Relaxed structures: Al2PSb

Hydrostatic pressure was applied to Al2PSb. The atoms and the lattice relaxed at each pressure.

Al2PSb (R3m), relaxed in MS-B86bl (VASP):
{"group": "R3m", "cell": {"a": 4.135, "c": 20.405}, "sites": [["Al", "3a", 0, 0, 0.5084], ["Al", "3a", 0, 0, 0.9925], ["P", "3a", 0, 0, 0.6253], ["Sb", "3a", 0, 0, 0.1238]]}

Al2PSb (R3m), at 1 GPa, relaxed in r2SCAN (VASP):
{"group": "R3m", "cell": {"a": 4.093, "c": 20.187}, "sites": [["Al", "3a", 0, 0, 0.0076], ["Al", "3a", 0, 0, 0.4915], ["P", "3a", 0, 0, 0.3745], ["Sb", "3a", 0, 0, 0.8764]]}

Al2PSb (R3m), at 1 GPa, relaxed in PBEsol (VASP):
{"group": "R3m", "cell": {"a": 4.085, "c": 20.15}, "sites": [["Al", "3a", 0, 0, 0.5086], ["Al", "3a", 0, 0, 0.9922], ["P", "3a", 0, 0, 0.6258], ["Sb", "3a", 0, 0, 0.1234]]}

Al2PSb (R3m), at 1 GPa, relaxed in MS-B86bl (VASP):
{"group": "R3m", "cell": {"a": 4.114, "c": 20.31}, "sites": [["Al", "3a", 0, 0, 0.5085], ["Al", "3a", 0, 0, 0.9924], ["P", "3a", 0, 0, 0.6255], ["Sb", "3a", 0, 0, 0.1236]]}

Al2PSb (R3m), at 2 GPa, relaxed in r2SCAN (VASP):
{"group": "R3m", "cell": {"a": 4.074, "c": 20.104}, "sites": [["Al", "3a", 0, 0, 0.0077], ["Al", "3a", 0, 0, 0.4914], ["P", "3a", 0, 0, 0.3744], ["Sb", "3a", 0, 0, 0.8765]]}

Al2PSb (R3m), at 2 GPa, relaxed in MS-B86bl (VASP):
{"group": "R3m", "cell": {"a": 4.094, "c": 20.222}, "sites": [["Al", "3a", 0, 0, 0.0077], ["Al", "3a", 0, 0, 0.4914], ["P", "3a", 0, 0, 0.3744], ["Sb", "3a", 0, 0, 0.8765]]}

Al2PSb (R3m), at 3 GPa, relaxed in r2SCAN (VASP):
{"group": "R3m", "cell": {"a": 4.056, "c": 20.024}, "sites": [["Al", "3a", 0, 0, 0.0078], ["Al", "3a", 0, 0, 0.4913], ["P", "3a", 0, 0, 0.3742], ["Sb", "3a", 0, 0, 0.8767]]}

Al2PSb (R3m), at 3 GPa, relaxed in PBEsol (VASP):
{"group": "R3m", "cell": {"a": 4.047, "c": 19.979}, "sites": [["Al", "3a", 0, 0, 0.008], ["Al", "3a", 0, 0, 0.4912], ["P", "3a", 0, 0, 0.3739], ["Sb", "3a", 0, 0, 0.8769]]}

Al2PSb (R3m), at 3 GPa, relaxed in MS-B86bl (VASP):
{"group": "R3m", "cell": {"a": 4.075, "c": 20.139}, "sites": [["Al", "3a", 0, 0, 0.0078], ["Al", "3a", 0, 0, 0.4913], ["P", "3a", 0, 0, 0.3743], ["Sb", "3a", 0, 0, 0.8767]]}

Al2PSb (R3m), at 4 GPa, relaxed in r2SCAN (VASP):
{"group": "R3m", "cell": {"a": 4.039, "c": 19.949}, "sites": [["Al", "3a", 0, 0, 0.0079], ["Al", "3a", 0, 0, 0.4912], ["P", "3a", 0, 0, 0.3741], ["Sb", "3a", 0, 0, 0.8768]]}

Al2PSb (R3m), at 4 GPa, relaxed in MS-B86bl (VASP):
{"group": "R3m", "cell": {"a": 4.057, "c": 20.059}, "sites": [["Al", "3a", 0, 0, 0.5088], ["Al", "3a", 0, 0, 0.9921], ["P", "3a", 0, 0, 0.6259], ["Sb", "3a", 0, 0, 0.1232]]}
